Relaxed structures: Sn2Si3Ge5

In Sn2Si3Ge5, every Si atom was replaced by Hf, Ta or Pb. Each began in the structure of Sn2Si3Ge5, and the atoms and the lattice relaxed within its symmetry.

Sn2Si3Ge5 (I-4m2), relaxed in PBE (CP2K):
{"group": "I-4m2", "cell": {"a": 4.132, "c": 29.364}, "sites": [["Ge", "2c", 0, 0.5, 0.25], ["Ge", "4f", 0, 0.5, 0.0463], ["Ge", "4f", 0, 0.5, 0.6386], ["Si", "2b", 0, 0, 0.5], ["Si", "4e", 0, 0, 0.0928], ["Sn", "4e", 0, 0, 0.3054]]}

Sn2Pb3Ge5 (I-4m2), relaxed in PBEsol (VASP):
{"group": "I-4m2", "cell": {"a": 4.41, "c": 31.238}, "sites": [["Ge", "2d", 0, 0.5, 0.75], ["Ge", "4f", 0, 0.5, 0.1538], ["Ge", "4f", 0, 0.5, 0.5513], ["Pb", "2a", 0, 0, 0], ["Pb", "4e", 0, 0, 0.3976], ["Sn", "4e", 0, 0, 0.2018]]}

Sn2Pb3Ge5 (I-4m2), relaxed in LAK (VASP):
{"group": "I-4m2", "cell": {"a": 4.533, "c": 32.159}, "sites": [["Ge", "2c", 0, 0.5, 0.25], ["Ge", "4f", 0, 0.5, 0.0514], ["Ge", "4f", 0, 0.5, 0.6542], ["Pb", "2b", 0, 0, 0.5], ["Pb", "4e", 0, 0, 0.1026], ["Sn", "4e", 0, 0, 0.298]]}

Sn2Pb3Ge5 (I-4m2), relaxed in PBE (CP2K):
{"group": "I-4m2", "cell": {"a": 4.505, "c": 31.891}, "sites": [["Ge", "2c", 0, 0.5, 0.25], ["Ge", "4f", 0, 0.5, 0.0513], ["Ge", "4f", 0, 0.5, 0.6538], ["Pb", "2b", 0, 0, 0.5], ["Pb", "4e", 0, 0, 0.1024], ["Sn", "4e", 0, 0, 0.2982]]}
